Th4N2As2SO (C222)

Th4N2As2SO was modelled from Th2NBiO (I-4m2) by replacing 50% of the O by S in an ordered pattern, then replacing Bi by As.

VASP relaxed the cell in r2SCAN, with PBE PAW potentials (N, O, S, As, Th), a 520 eV cutoff, Gaussian smearing of 0.02 eV. A copy was also relaxed with the hybrid HSE06 (VASP) and PBEsol (VASP).

Computing times, on virtual CPUs of a shared Intel Xeon server
Method | k-points | One run
r2SCAN (VASP) | 5×4×5 | 4.2 min on 2 CPUs
PBEsol (VASP) | 5×4×5 | 4.7 min on 1 CPU
LAK (VASP) | 5×4×5 | 3.3 min on 4 CPUs
HSE06 (VASP) | 2×2×2 | 4.5 min on 6 CPUs
sX-LDA (VASP) | 3×3×3 | 4.9 min on 12 CPUs
One run is the wall time to compute the 10-atom cell from scratch, at fixed geometry with those k-points, plus any analysis of its bands, orbitals and charges, which differs between methods. Semilocal runs correct the energies, forces and stresses of HSE06 (VASP) for a coarse k-mesh, and a single run's time leaves them out.

A machine-learned potential finds that this structure, once disturbed, distorts and gains at least 57 meV per atom. Spin-orbit coupling is left out of the properties listed below, though the crystal holds Th. The formation energy's elemental references include the S8 molecule. Optical values are for the mean permittivity over polarisations, from direct transitions, broadened by 0.1 eV or more, and lack excitons, local fields and phonons. They have a k-mesh of their own (8×6×8), which can leave them a few per cent off. For HSE06 they come from its own bands, often on a coarser mesh. The onset of absorption is not the band gap. In tests on known crystals, it was typically 23% too low in PBEsol and 8% too low in r2SCAN, but 9% too high with the hybrid HSE06. The HSE06 k-mesh is coarse, which can put its gap about 0.1 eV off.

Orthorhombic, C222 (No. 21), with a = 5.758 Å, b = 12.861 Å, c = 5.769 Å
N 2b (0, 1/2, 0), 2d (0, 0, 1/2)
S 2a (0, 0, 0)
O 2c (0, 1/2, 1/2)
As 4k (1/4, 1/4, 0.747)
Th 8l (0.268, 0.1046, 0.268)

At 0 K, the machine-learned potential MACE-MPA-0 finds a vibration that is very soft or unstable.

Band gap (eV): r2SCAN gives 0.71, HSE06 gives 0.96, PBEsol gives 0.31
Formation energy (eV/atom): r2SCAN gives −2.010, HSE06 gives −1.899, PBEsol gives −1.795
Volume per atom (Å³): r2SCAN gives 21.36, HSE06 gives 21.18, PBEsol gives 20.62
Onset of strong absorption (10 per μm), in eV: r2SCAN gives 1.55, HSE06 gives 1.88, PBEsol gives 1.14
Reflectance at 589 nm (%): r2SCAN gives 35.1, HSE06 gives 33.2, PBEsol gives 40.0
Refractive index at 589 nm: r2SCAN gives 3.72, HSE06 gives 3.62, PBEsol gives 4.21

In r2SCAN the gap is direct; the conduction edge is mainly Th d and Th f.